Relaxed structures: CsPbInCl6

In CsPbInCl6, one Pb atom in 6 was replaced by Al, Sn or Au. All runs used one cell of 54 atoms, in which the atoms and the lattice relaxed.

CsPbInCl6 (P312), relaxed in PBEsol:
{"group": "P312", "cell": {"a": 7.124, "c": 7.405}, "sites": [["Cl", "6l", 0.0365, 0.3893, 0.2992], ["Cs", "1a", 0, 0, 0], ["In", "1d", "1/3", "2/3", 0.5], ["Pb", "1f", "2/3", "1/3", 0.5]]}

Al substituting for Pb in CsPbInCl6 (P312), 1 in 6, spin-polarized, relaxed in PBEsol:
{"group": "R32", "cell": {"a": 12.13, "c": 44.511}, "sites": [["Al", "3a", 0, 0, 0], ["Cl", "18f", 0.0437, 0.2086, 0.2967], ["Cl", "18f", 0.0822, 0.1807, 0.9696], ["Cl", "18f", 0.0826, 0.2177, 0.8023], ["Cl", "18f", 0.0868, 0.238, 0.1293], ["Cl", "18f", 0.0955, 0.528, 0.299], ["Cl", "18f", 0.099, 0.5331, 0.1344], ["Cs", "18f", 0.0049, 0.6893, 0.7484], ["In", "9d", 0, 0.3143, 0], ["In", "9e", 0, 0.3307, 0.5], ["Pb", "3b", 0, 0, 0.5], ["Pb", "6c", 0, 0, 0.1602], ["Pb", "6c", 0, 0, 0.3349]]}

Sn substituting for Pb in CsPbInCl6 (P312), 1 in 6, relaxed in PBEsol:
{"group": "R32", "cell": {"a": 12.32, "c": 44.47}, "sites": [["Cl", "18f", 0.0835, 0.2273, 0.2998], ["Cl", "18f", 0.0859, 0.2246, 0.9669], ["Cl", "18f", 0.086, 0.2277, 0.8], ["Cl", "18f", 0.0865, 0.2285, 0.1331], ["Cl", "18f", 0.0867, 0.2282, 0.4666], ["Cl", "18f", 0.0872, 0.229, 0.6332], ["Cs", "18f", 0.0005, 0.6679, 0.7499], ["In", "9d", 0, 0.3313, 0], ["In", "9e", 0, 0.3331, 0.5], ["Pb", "3b", 0, 0, 0.5], ["Pb", "6c", 0, 0, 0.1664], ["Pb", "6c", 0, 0, 0.3335], ["Sn", "3a", 0, 0, 0]]}

Au substituting for Pb in CsPbInCl6 (P312), 1 in 6, spin-polarized, relaxed in PBEsol:
{"group": "C2", "cell": {"a": 21.202, "b": 12.141, "c": 16.515, "beta": 115.76}, "sites": [["Au", "2b", 0, 0.9063, 0.5], ["Cl", "4c", 0.0592, 0.5763, 0.3971], ["Cl", "4c", 0.0597, 0.0779, 0.8967], ["Cl", "4c", 0.0746, 0.7573, 0.5894], ["Cl", "4c", 0.0798, 0.2299, 0.0999], ["Cl", "4c", 0.0809, 0.432, 0.8989], ["Cl", "4c", 0.0842, 0.2371, 0.404], ["Cl", "4c", 0.085, 0.0461, 0.5863], ["Cl", "4c", 0.0863, 0.9391, 0.098], ["Cl", "4c", 0.0868, 0.7238, 0.8904], ["Cl", "4c", 0.0904, 0.9431, 0.393], ["Cl", "4c", 0.0926, 0.4656, 0.6045], ["Cl", "4c", 0.1038, 0.5755, 0.0959], ["Cl", "4c", 0.2203, 0.2313, 0.6176], ["Cl", "4c", 0.2296, 0.5621, 0.897], ["Cl", "4c", 0.2421, 0.109, 0.4248], ["Cl", "4c", 0.2427, 0.73, 0.0915], ["Cl", "4c", 0.2462, 0.4497, 0.394], ["Cl", "4c", 0.2471, 0.9423, 0.8979], ["Cs", "4c", 0.09, 0.2448, 0.7435], ["Cs", "4c", 0.0947, 0.7452, 0.2541], ["Cs", "4c", 0.2488, 0.7467, 0.7506], ["In", "2a", 0, 0.0818, 0], ["In", "2b", 0, 0.5938, 0.5], ["In", "4c", 0.1615, 0.0817, 0.5002], ["In", "4c", 0.1652, 0.5775, 0.9944], ["Pb", "2a", 0, 0.4136, 0], ["Pb", "4c", 0.1623, 0.9132, 0.9919], ["Pb", "4c", 0.1673, 0.4215, 0.4983]]}
